Computed properties of AlBiCl6 (P312)

AlBiCl6 was derived from InSbCl6 (P1) by replacing Sb by Bi, then replacing In by Al.

How was it computed?
Structure relaxed by HSE06+D3 in the program VASP. Also run on that structure: mTASK (VASP). Relaxed separately: r2SCAN+D3(BJ) (our DFT code) and the machine-learned potential SevenNet-0+D3(BJ).

Computing times, on virtual CPUs of a shared AMD EPYC server
Method | k-points | One run
HSE06+D3 (VASP) | 2×2×2 | not given
r2SCAN+D3(BJ) (our DFT code) | 4×4×4 | 28 s on 1 CPU
mBJ (VASP) | 4×4×4 | not given
mTASK (VASP) | 4×4×4 | not given
MN12-SX (VASP) | 2×3×3 | not given
SevenNet-0+D3(BJ) | n/a | under 1 s on 1 CPU
One run is the wall time to compute the 8-atom cell from scratch, at fixed geometry with those k-points, plus any analysis of its bands, orbitals and charges, which differs between methods. Semilocal runs correct the energies, forces and stresses of HSE06+D3 (VASP) for a coarse k-mesh, and a single run's time leaves them out.

Spin-orbit coupling is left out of the properties listed below, though the crystal holds Bi. HSE06+D3 (VASP): In tests on layered crystals, this functional mostly had a layer's own lattice within 1%, but put the layers 2 to 3% too far apart. mTASK is a more strongly nonlocal form of the meta-GGA TASK, made for the gaps of low-dimensional materials. The HSE06+D3 k-mesh is coarse, which can put its gap about 0.1 eV off.

Where are the atoms?
{"space_group": "P312 (No. 149)", "abc_angstrom": [6.537, 6.537, 6.12], "angles": [90, 90, 120], "sites": [["Cl", "6l", 0.3778, 0.3314, 0.2255], ["Al", "1e", 0.6667, 0.3333, 0], ["Bi", "1a", 0, 0, 0]]}

Al has 6 Cl at 2.33 Å; Bi has 6 Cl at 2.71 Å.

What does the calculation predict?
Property | Method and value
Band gap (eV) | HSE06+D3 gives 4.61, r2SCAN+D3(BJ) gives 3.96, mTASK gives 5.15
Formation energy (eV/atom) | r2SCAN+D3(BJ) gives −1.495, SevenNet-0+D3(BJ) gives −1.402
Volume per atom (Å³) | HSE06+D3 gives 28.31, r2SCAN+D3(BJ) gives 27.44, SevenNet-0+D3(BJ) gives 27.65
Bulk modulus (GPa) | SevenNet-0+D3(BJ) gives 13
Harmonic-mean electron mass (m_e) | r2SCAN+D3(BJ) gives 1.396
Harmonic-mean hole mass (m_e) | r2SCAN+D3(BJ) gives 2.44
Shear modulus (GPa) | SevenNet-0+D3(BJ) gives 5

In HSE06+D3 the conduction edge is mainly Bi p and Cl p.

What is known of its stability?
At 0 K, HSE06+D3 finds no imaginary vibration at the zone centre, though r2SCAN+D3(BJ) finds a vibration that is very soft or unstable.